Relaxed structures: NiSi

A uniaxial stress strained NiSi along [100]. Positive strain is tensile. The atoms and the rest of the lattice relaxed, so that the only stress is the imposed one.

NiSi (Pnma), relaxed in HSE12 (our DFT code):
{"group": "Pnma", "cell": {"a": 5.155, "b": 3.307, "c": 5.493}, "sites": [["Ni", "4c", 0.0076, 0.25, 0.813], ["Si", "4c", 0.1804, 0.25, 0.4151]]}

NiSi (Pnma), -2% uniaxial strain along [100], relaxed in r2SCAN (our DFT code):
{"group": "Pnma", "cell": {"a": 5.033, "b": 3.382, "c": 5.556}, "sites": [["Ni", "4c", 0.0086, 0.25, 0.8111], ["Si", "4c", 0.1781, 0.25, 0.4141]]}

NiSi (Pnma), -2% uniaxial strain along [100], relaxed in PBEsol (our DFT code):
{"group": "Pnma", "cell": {"a": 5.025, "b": 3.392, "c": 5.505}, "sites": [["Ni", "4c", 0.0102, 0.25, 0.8129], ["Si", "4c", 0.1779, 0.25, 0.4109]]}

NiSi (Pnma), -2% uniaxial strain along [100], relaxed in r2SCAN+rVV10 (our DFT code):
{"group": "Pnma", "cell": {"a": 5.021, "b": 3.375, "c": 5.543}, "sites": [["Ni", "4c", 0.0089, 0.25, 0.8115], ["Si", "4c", 0.1777, 0.25, 0.4138]]}

NiSi (Pnma), -2% uniaxial strain along [100], relaxed in HSE12 (our DFT code):
{"group": "Pnma", "cell": {"a": 5.052, "b": 3.359, "c": 5.49}, "sites": [["Ni", "4c", 0.0087, 0.25, 0.8127], ["Si", "4c", 0.1792, 0.25, 0.412]]}

NiSi (Pnma), -2% uniaxial strain along [100], relaxed in HSE06 (our DFT code):
{"group": "Pnma", "cell": {"a": 5.061, "b": 3.368, "c": 5.509}, "sites": [["Ni", "4c", 0.0086, 0.25, 0.8124], ["Si", "4c", 0.1792, 0.25, 0.4122]]}

NiSi (Pnma), -1% uniaxial strain along [100], relaxed in r2SCAN (our DFT code):
{"group": "Pnma", "cell": {"a": 5.084, "b": 3.353, "c": 5.566}, "sites": [["Ni", "4c", 0.008, 0.25, 0.8112], ["Si", "4c", 0.1785, 0.25, 0.4159]]}

NiSi (Pnma), -1% uniaxial strain along [100], relaxed in PBEsol (our DFT code):
{"group": "Pnma", "cell": {"a": 5.077, "b": 3.362, "c": 5.517}, "sites": [["Ni", "4c", 0.0095, 0.25, 0.813], ["Si", "4c", 0.1785, 0.25, 0.4128]]}

NiSi (Pnma), -1% uniaxial strain along [100], relaxed in r2SCAN+rVV10 (our DFT code):
{"group": "Pnma", "cell": {"a": 5.072, "b": 3.345, "c": 5.554}, "sites": [["Ni", "4c", 0.0083, 0.25, 0.8117], ["Si", "4c", 0.1782, 0.25, 0.4158]]}

NiSi (Pnma), -1% uniaxial strain along [100], relaxed in HSE12 (our DFT code):
{"group": "Pnma", "cell": {"a": 5.103, "b": 3.332, "c": 5.49}, "sites": [["Ni", "4c", 0.0082, 0.25, 0.8129], ["Si", "4c", 0.1798, 0.25, 0.4135]]}

NiSi (Pnma), -1% uniaxial strain along [100], relaxed in HSE06 (our DFT code):
{"group": "Pnma", "cell": {"a": 5.113, "b": 3.343, "c": 5.507}, "sites": [["Ni", "4c", 0.0082, 0.25, 0.8127], ["Si", "4c", 0.1797, 0.25, 0.4137]]}

NiSi (Pnma), +1% uniaxial strain along [100], relaxed in r2SCAN (our DFT code):
{"group": "Pnma", "cell": {"a": 5.187, "b": 3.299, "c": 5.584}, "sites": [["Ni", "4c", 0.0069, 0.25, 0.8116], ["Si", "4c", 0.1792, 0.25, 0.4193]]}

NiSi (Pnma), +1% uniaxial strain along [100], relaxed in PBEsol (our DFT code):
{"group": "Pnma", "cell": {"a": 5.179, "b": 3.304, "c": 5.54}, "sites": [["Ni", "4c", 0.0085, 0.25, 0.8132], ["Si", "4c", 0.1794, 0.25, 0.4167]]}

NiSi (Pnma), +1% uniaxial strain along [100], relaxed in r2SCAN+rVV10 (our DFT code):
{"group": "Pnma", "cell": {"a": 5.175, "b": 3.294, "c": 5.568}, "sites": [["Ni", "4c", 0.0072, 0.25, 0.812], ["Si", "4c", 0.179, 0.25, 0.419]]}

NiSi (Pnma), +1% uniaxial strain along [100], relaxed in HSE12 (our DFT code):
{"group": "Pnma", "cell": {"a": 5.206, "b": 3.265, "c": 5.528}, "sites": [["Ni", "4c", 0.0068, 0.25, 0.8125], ["Si", "4c", 0.1811, 0.25, 0.418]]}

NiSi (Pnma), +1% uniaxial strain along [100], relaxed in HSE06 (our DFT code):
{"group": "Pnma", "cell": {"a": 5.216, "b": 3.274, "c": 5.544}, "sites": [["Ni", "4c", 0.0068, 0.25, 0.8124], ["Si", "4c", 0.1809, 0.25, 0.4182]]}

NiSi (Pnma), +2% uniaxial strain along [100], relaxed in r2SCAN (our DFT code):
{"group": "Pnma", "cell": {"a": 5.238, "b": 3.274, "c": 5.591}, "sites": [["Ni", "4c", 0.0064, 0.25, 0.8117], ["Si", "4c", 0.1795, 0.25, 0.4208]]}

NiSi (Pnma), +2% uniaxial strain along [100], relaxed in PBEsol (our DFT code):
{"group": "Pnma", "cell": {"a": 5.23, "b": 3.277, "c": 5.549}, "sites": [["Ni", "4c", 0.008, 0.25, 0.8132], ["Si", "4c", 0.1799, 0.25, 0.4184]]}

NiSi (Pnma), +2% uniaxial strain along [100], relaxed in LDA (VASP):
{"group": "Pnma", "cell": {"a": 5.202, "b": 3.258, "c": 5.51}, "sites": [["Ni", "4c", 0.008, 0.25, 0.8129], ["Si", "4c", 0.1811, 0.25, 0.4179]]}

NiSi (Pnma), +2% uniaxial strain along [100], relaxed in r2SCAN+rVV10 (our DFT code):
{"group": "Pnma", "cell": {"a": 5.226, "b": 3.267, "c": 5.576}, "sites": [["Ni", "4c", 0.0067, 0.25, 0.8121], ["Si", "4c", 0.1794, 0.25, 0.4205]]}

NiSi (Pnma), +2% uniaxial strain along [100], relaxed in MS-PBEl (VASP):
{"group": "Pnma", "cell": {"a": 5.217, "b": 3.301, "c": 5.527}, "sites": [["Ni", "4c", 0.0105, 0.25, 0.8148], ["Si", "4c", 0.1794, 0.25, 0.4161]]}

NiSi (Pnma), +2% uniaxial strain along [100], relaxed in HSE12 (our DFT code):
{"group": "Pnma", "cell": {"a": 5.258, "b": 3.198, "c": 5.594}, "sites": [["Ni", "4c", 0.0058, 0.25, 0.8116], ["Si", "4c", 0.1821, 0.25, 0.4222]]}

NiSi (Pnma), +2% uniaxial strain along [100], relaxed in HSE06 (our DFT code):
{"group": "Pnma", "cell": {"a": 5.268, "b": 3.207, "c": 5.61}, "sites": [["Ni", "4c", 0.0059, 0.25, 0.8116], ["Si", "4c", 0.1819, 0.25, 0.4224]]}

NiSi (Pnma), +2% uniaxial strain along [100], other dimensions held, relaxed in r2SCAN (our DFT code):
{"group": "Pnma", "cell": {"a": 5.238, "b": 3.323, "c": 5.579}, "sites": [["Ni", "4c", 0.0062, 0.25, 0.8114], ["Si", "4c", 0.1796, 0.25, 0.419]]}

NiSi (Pnma), +2% uniaxial strain along [100], other dimensions held, relaxed in PBEsol (our DFT code):
{"group": "Pnma", "cell": {"a": 5.23, "b": 3.329, "c": 5.533}, "sites": [["Ni", "4c", 0.008, 0.25, 0.813], ["Si", "4c", 0.1799, 0.25, 0.4161]]}

NiSi (Pnma), +2% uniaxial strain along [100], other dimensions held, relaxed in r2SCAN+rVV10 (our DFT code):
{"group": "Pnma", "cell": {"a": 5.226, "b": 3.319, "c": 5.562}, "sites": [["Ni", "4c", 0.0066, 0.25, 0.8118], ["Si", "4c", 0.1794, 0.25, 0.4185]]}

NiSi (Pnma), +2% uniaxial strain along [100], other dimensions held, relaxed in HSE12 (our DFT code):
{"group": "Pnma", "cell": {"a": 5.258, "b": 3.307, "c": 5.493}, "sites": [["Ni", "4c", 0.0064, 0.25, 0.8125], ["Si", "4c", 0.1817, 0.25, 0.4161]]}

NiSi (Pnma), +2% uniaxial strain along [100], other dimensions held, relaxed in HSE06 (our DFT code):
{"group": "Pnma", "cell": {"a": 5.268, "b": 3.315, "c": 5.512}, "sites": [["Ni", "4c", 0.0064, 0.25, 0.8125], ["Si", "4c", 0.1815, 0.25, 0.4164]]}
